Relaxed structures: Lu2IrAgBi2

In Lu2IrAgBi2, one Ag atom in 4 was replaced by Zn, Pd or Pt. All runs used one cell of 24 atoms, in which the atoms and the lattice relaxed.

Lu2IrAgBi2 (R3m), relaxed in PBEsol (VASP):
{"group": "R3m", "cell": {"a": 4.683, "c": 22.874}, "sites": [["Ag", "3a", 0, 0, 0.8762], ["Bi", "3a", 0, 0, 0.0041], ["Bi", "3a", 0, 0, 0.497], ["Ir", "3a", 0, 0, 0.3722], ["Lu", "3a", 0, 0, 0.2551], ["Lu", "3a", 0, 0, 0.7454]]}

Zn substituting for Ag in Lu2IrAgBi2 (R3m), 1 in 4, relaxed in PBEsol (VASP):
{"group": "R3m", "cell": {"a": 9.361, "c": 22.895}, "sites": [["Ag", "9b", 0.1668, 0.3335, 0.4571], ["Bi", "3a", 0, 0, 0.5029], ["Bi", "3a", 0, 0, 0.9958], ["Bi", "9b", 0.1669, 0.3338, 0.3294], ["Bi", "9b", 0.1682, 0.3364, 0.8363], ["Ir", "3a", 0, 0, 0.6277], ["Ir", "9b", 0, 0.5, 0.6278], ["Lu", "3a", 0, 0, 0.2555], ["Lu", "3a", 0, 0, 0.7446], ["Lu", "9b", 0.0009, 0.5005, 0.2546], ["Lu", "9b", 0.1671, 0.3342, 0.0781], ["Zn", "3a", 0, 0, 0.124]]}

Pd substituting for Ag in Lu2IrAgBi2 (R3m), 1 in 4, relaxed in PBEsol (VASP):
{"group": "R3m", "cell": {"a": 9.33, "c": 22.832}, "sites": [["Ag", "9b", 0.1668, 0.3335, 0.4574], ["Bi", "3a", 0, 0, 0.5029], ["Bi", "3a", 0, 0, 0.9976], ["Bi", "9b", 0.0016, 0.5008, 0.9964], ["Bi", "9b", 0.1689, 0.3377, 0.8356], ["Ir", "3a", 0, 0, 0.628], ["Ir", "9b", 0.0012, 0.5006, 0.6274], ["Lu", "3a", 0, 0, 0.2519], ["Lu", "3a", 0, 0, 0.7455], ["Lu", "9b", 0.0075, 0.5037, 0.7462], ["Lu", "9b", 0.1673, 0.3347, 0.5875], ["Pd", "3a", 0, 0, 0.1228]]}

Pt substituting for Ag in Lu2IrAgBi2 (R3m), 1 in 4, relaxed in PBEsol (VASP):
{"group": "R3m", "cell": {"a": 9.333, "c": 22.851}, "sites": [["Ag", "9b", 0.1667, 0.3335, 0.4574], ["Bi", "3a", 0, 0, 0.5029], ["Bi", "3a", 0, 0, 0.9964], ["Bi", "9b", 0.0025, 0.5013, 0.9966], ["Bi", "9b", 0.1679, 0.3358, 0.8362], ["Ir", "3a", 0, 0, 0.6281], ["Ir", "9b", 0.0019, 0.501, 0.6272], ["Lu", "3a", 0, 0, 0.2511], ["Lu", "3a", 0, 0, 0.7453], ["Lu", "9b", 0.0002, 0.5001, 0.2543], ["Lu", "9b", 0.0088, 0.5044, 0.7464], ["Pt", "3a", 0, 0, 0.1221]]}
